Relaxed structures: Nb5MoC3B3

In Nb5MoC3B3 at 7.5 GPa, every Mo atom was replaced by Ti or W. Each began in the structure of Nb5MoC3B3, and the atoms and the lattice relaxed at 7.5 GPa within its symmetry.

Nb5MoC3B3 (P3m1), at 7.5 GPa, relaxed in r2SCAN (VASP):
{"group": "P3m1", "cell": {"a": 3.234, "c": 14.923}, "sites": [["B", "1a", 0, 0, 0.3354], ["B", "1a", 0, 0, 0.6806], ["B", "1a", 0, 0, 0.8184], ["C", "1a", 0, 0, 0.1662], ["C", "1a", 0, 0, 0.5052], ["C", "1a", 0, 0, 0.9943], ["Mo", "1b", "1/3", "2/3", 0.7497], ["Nb", "1b", "1/3", "2/3", 0.0815], ["Nb", "1b", "1/3", "2/3", 0.422], ["Nb", "1c", "2/3", "1/3", 0.2482], ["Nb", "1c", "2/3", "1/3", 0.5833], ["Nb", "1c", "2/3", "1/3", 0.9153]]}

Nb5TiC3B3 (P3m1), at 7.5 GPa, relaxed in r2SCAN (VASP):
{"group": "P3m1", "cell": {"a": 3.241, "c": 14.816}, "sites": [["B", "1a", 0, 0, 0.3364], ["B", "1a", 0, 0, 0.6803], ["B", "1a", 0, 0, 0.8189], ["C", "1a", 0, 0, 0.1648], ["C", "1a", 0, 0, 0.5073], ["C", "1a", 0, 0, 0.9919], ["Nb", "1b", "1/3", "2/3", 0.0799], ["Nb", "1b", "1/3", "2/3", 0.4226], ["Nb", "1c", "2/3", "1/3", 0.2486], ["Nb", "1c", "2/3", "1/3", 0.5868], ["Nb", "1c", "2/3", "1/3", 0.9127], ["Ti", "1b", "1/3", "2/3", 0.7497]]}

Nb5TiC3B3 (P3m1), at 7.5 GPa, relaxed in PBE (GPAW):
{"group": "P3m1", "cell": {"a": 3.245, "c": 14.773}, "sites": [["B", "1a", 0, 0, 0.3361], ["B", "1a", 0, 0, 0.6796], ["B", "1a", 0, 0, 0.8197], ["C", "1a", 0, 0, 0.1651], ["C", "1a", 0, 0, 0.5066], ["C", "1a", 0, 0, 0.9927], ["Nb", "1b", "1/3", "2/3", 0.0803], ["Nb", "1b", "1/3", "2/3", 0.4226], ["Nb", "1c", "2/3", "1/3", 0.2478], ["Nb", "1c", "2/3", "1/3", 0.5863], ["Nb", "1c", "2/3", "1/3", 0.9135], ["Ti", "1b", "1/3", "2/3", 0.7497]]}

Nb5WC3B3 (P3m1), at 7.5 GPa, relaxed in r2SCAN (VASP):
{"group": "P3m1", "cell": {"a": 3.231, "c": 14.957}, "sites": [["B", "1a", 0, 0, 0.3351], ["B", "1a", 0, 0, 0.678], ["B", "1a", 0, 0, 0.821], ["C", "1a", 0, 0, 0.1664], ["C", "1a", 0, 0, 0.5046], ["C", "1a", 0, 0, 0.9949], ["Nb", "1b", "1/3", "2/3", 0.0818], ["Nb", "1b", "1/3", "2/3", 0.4217], ["Nb", "1c", "2/3", "1/3", 0.2482], ["Nb", "1c", "2/3", "1/3", 0.5836], ["Nb", "1c", "2/3", "1/3", 0.9149], ["W", "1b", "1/3", "2/3", 0.7497]]}

Nb5WC3B3 (P3m1), at 7.5 GPa, relaxed in PBE (GPAW):
{"group": "P3m1", "cell": {"a": 3.232, "c": 14.941}, "sites": [["B", "1a", 0, 0, 0.3348], ["B", "1a", 0, 0, 0.6762], ["B", "1a", 0, 0, 0.823], ["C", "1a", 0, 0, 0.1667], ["C", "1a", 0, 0, 0.5035], ["C", "1a", 0, 0, 0.9959], ["Nb", "1b", "1/3", "2/3", 0.082], ["Nb", "1b", "1/3", "2/3", 0.4216], ["Nb", "1c", "2/3", "1/3", 0.2477], ["Nb", "1c", "2/3", "1/3", 0.583], ["Nb", "1c", "2/3", "1/3", 0.916], ["W", "1b", "1/3", "2/3", 0.7497]]}
